Relaxed structures: LiPt

In LiPt, every Pt atom was replaced by Mg or Pd. Each began in the structure of LiPt, and the atoms and the lattice relaxed within its symmetry.

LiMg (P-6m2), relaxed in PBEsol (VASP):
{"group": "P-6m2", "cell": {"a": 3.096, "c": 5.047}, "sites": [["Li", "1b", 0, 0, 0.5], ["Mg", "1e", "2/3", "1/3", 0]]}

LiPd (P-6m2), relaxed in PBE (GPAW):
{"group": "P-6m2", "cell": {"a": 2.798, "c": 4.191}, "sites": [["Li", "1b", 0, 0, 0.5], ["Pd", "1e", "2/3", "1/3", 0]]}

LiMg (P-6m2), held on the lattice of LiPt, relaxed in PBEsol (VASP):
{"group": "P-6m2", "cell": {"a": 2.721, "c": 4.193}, "sites": [["Li", "1b", 0, 0, 0.5], ["Mg", "1e", "2/3", "1/3", 0]]}

LiMg (P-6m2), held on the lattice of LiPt, relaxed in PBE (GPAW):
{"group": "P-6m2", "cell": {"a": 2.763, "c": 4.251}, "sites": [["Li", "1b", 0, 0, 0.5], ["Mg", "1e", "2/3", "1/3", 0]]}
